Crystal record: AuGa8Sb (C222)

This crystal was modelled from AuSn8Sb (C222; itself made from AuSn4 by substitution) by replacing Sn by Ga.

r2SCAN: meta-GGA DFT (our DFT code), gave the structure
PBE: plane-wave DFT (our DFT code), relaxed for itself
PET-OMat-S: machine-learned potential, relaxed for itself

Computing times, on virtual CPUs of a shared Intel Xeon (Granite Rapids) server
Method | k-points | One run
r2SCAN (our DFT code) | 6×6×5 | 2.5 min on 2 CPUs
r2SCAN (VASP) | 6×6×5 | not given
PBE (our DFT code) | 6×6×5 | 2.7 min on 1 CPU
PET-OMat-S | n/a | under 1 s on 1 CPU
One run is the wall time to compute the 10-atom cell from scratch, at fixed geometry with those k-points, plus any analysis of its bands, orbitals and charges, which differs between methods.

The density of states is a broadened average over interpolated bands, and can be 20% or more from the value at the Fermi level itself.

data_AuGa8Sb
_symmetry_space_group_name_H-M 'C222'
_symmetry_Int_Tables_number 21
_cell_length_a 6.124
_cell_length_b 10.999
_cell_length_c 5.847
_cell_angle_alpha 90
_cell_angle_beta 90
_cell_angle_gamma 90
loop_
_atom_site_label
_atom_site_fract_x
_atom_site_fract_y
_atom_site_fract_z
Ga1 0.3287 0.1383 0.143
Ga2 0.1095 0.1627 0.6907
Sb1 0 0.5 0.5
Au1 0 0 0

At 0 K, PET-OMat-S finds a vibration that is very soft or unstable.

Formation energy (eV/atom): r2SCAN gives 0.016, PBE gives −0.036, PET-OMat-S gives −0.034
Volume per atom (Å³): r2SCAN gives 19.69, PBE gives 20.60, PET-OMat-S gives 20.78
Bulk modulus (GPa): PET-OMat-S gives 51
Density of states at E_F (states/eV per atom): r2SCAN gives 0.30, PBE gives 0.38

It has no band gap in r2SCAN.